Computed properties of Sn3Te4 (C2/m)

The starting structure is a calculated one from the Alexandria database (agm002188976).

PBEsol: plane-wave DFT (our DFT code), gave the structure
HSE06: hybrid DFT (our DFT code), relaxed for itself
vdW-DF2: plane-wave DFT (VASP), relaxed for itself

Computing times, on virtual CPUs of a shared AMD EPYC server
Method | k-points | One run
PBEsol (our DFT code) | 11×11×3 | 65 s on 1 CPU
vdW-DF2 (VASP) | 11×11×3 | not given
r2SCAN (VASP) | 11×11×3 | not given
HSE06 (our DFT code) | 10×10×3 | 38 s on 12 CPUs
One run is the wall time to compute the 7-atom cell from scratch, at fixed geometry with those k-points, plus any analysis of its bands, orbitals and charges, which differs between methods.

HSE06 tends to make a metal's bands too wide and its moments too large, so a GGA is often nearer to measurement. vdW-DF2 is the second nonlocal van der Waals functional, made for molecules. The density of states is a broadened average over interpolated bands, and can be 20% or more from the value at the Fermi level itself.

The crystal is monoclinic, C2/m (No. 12), with a = 7.421 Å, b = 4.261 Å, c = 13.798 Å, β = 99.0°. Its sites are Sn 2a (0, 0, 0), 4i (0.426, 0, 0.2830); Te 4i (0.129, 0, 0.4039), 4i (0.709, 0, 0.1340).

Property | Method and value
Formation energy (eV/atom) | PBEsol gives −0.237, HSE06 gives −0.217, vdW-DF2 gives −0.225
Volume per atom (Å³) | PBEsol gives 30.78, HSE06 gives 32.58, vdW-DF2 gives 38.21
Bulk modulus (GPa) | PBEsol gives 40
Density of states at E_F (states/eV per atom) | PBEsol gives 0.54, HSE06 gives 0.42, vdW-DF2 gives 0.43
Shear modulus (GPa) | PBEsol gives 6
Debye temperature from elasticity (K) | PBEsol gives 101
Highest phonon at Γ (cm⁻¹) | PBEsol gives 155, HSE06 gives 169

It has no band gap in PBEsol, and the states at the Fermi level are mainly Te p and Sn s. It has none in HSE06 either.

At 0 K, PBEsol finds no imaginary vibration at the zone centre. Local-orbital PBEsol in the program CP2K and r2SCAN in the program VASP relax the crystal into a higher symmetry, or very nearly so.